Orthorhombic WTiO4 from first principles

The starting structure is that of TiO2 (P4_2/mnm), with 1/2 of the Ti replaced by W in one ordered arrangement.

We optimised the atoms and lattice with plane-wave PBE, keeping the symmetry. For comparison we relaxed it with the machine-learned potential PET-MAD-S 1.6.

Computing times, on virtual CPUs of a shared Intel Xeon (Granite Rapids) server
Method | k-points | One run
PBE | 11×4×7 | 3.6 min on 1 CPU
r2SCAN | 11×4×7 | 2.3 min on 1 CPU
PET-MAD-S 1.6 | n/a | under 1 s on 1 CPU
One run is the wall time to compute the 12-atom cell from scratch, at fixed geometry with those k-points, plus any analysis of its bands, orbitals and charges, which differs between methods.

A machine-learned potential finds that this structure, once disturbed, distorts and gains at least 6 meV per atom. The density of states is a broadened average over interpolated bands, and can be 20% or more from the value at the Fermi level itself. The k-mesh alone can make changes of about 3% in the density of states, so its trend here is hardly resolved. A review of the runs doubts the density of states, as the average over energy may be far from the value at the Fermi level itself, and can even change the other way.

data_WTiO4
_symmetry_space_group_name_H-M 'Pmn21'
_symmetry_Int_Tables_number 31
_cell_length_a 2.865
_cell_length_b 9.614
_cell_length_c 4.812
_cell_angle_alpha 90
_cell_angle_beta 90
_cell_angle_gamma 90
loop_
_atom_site_label
_atom_site_fract_x
_atom_site_fract_y
_atom_site_fract_z
O1 0 0.4752 0.1762
O2 0 0.7673 0.7901
O3 0 0.276 0.7969
O4 0 0.9794 0.2294
Ti1 0 0.6196 0.4997
W1 0 0.1308 0.5078

At 0 K, PET-MAD-S 1.6 finds it unstable, with imaginary vibration in a supercell of 48 atoms (down to 372i cm⁻¹).

Formation energy (eV/atom): PBE gives −2.412
Volume per atom (Å³): PBE gives 11.04, PET-MAD-S 1.6 gives 10.78
Bulk modulus (GPa): PET-MAD-S 1.6 gives 231
Density of states within 0.4 eV of E_F (states/eV per atom): PBE gives 0.42

It has no band gap in PBE, and the states at the Fermi level are mainly W d and Ti d.